Relaxed structures: Sc2V2NiAg

In Sc2V2NiAg, every Ag atom was replaced by Cu or Au. Each began in the structure of Sc2V2NiAg, and the atoms and the lattice relaxed within its symmetry.

Sc2V2NiCu (P4/mmm), held on the lattice of Sc2V2NiAg, relaxed in PBEsol (VASP):
{"group": "P4/mmm", "cell": {"a": 2.967, "c": 10.848}, "sites": [["Cu", "1a", 0, 0, 0], ["Ni", "1d", 0.5, 0.5, 0.5], ["Sc", "2h", 0.5, 0.5, 0.1819], ["V", "2g", 0, 0, 0.3666]]}
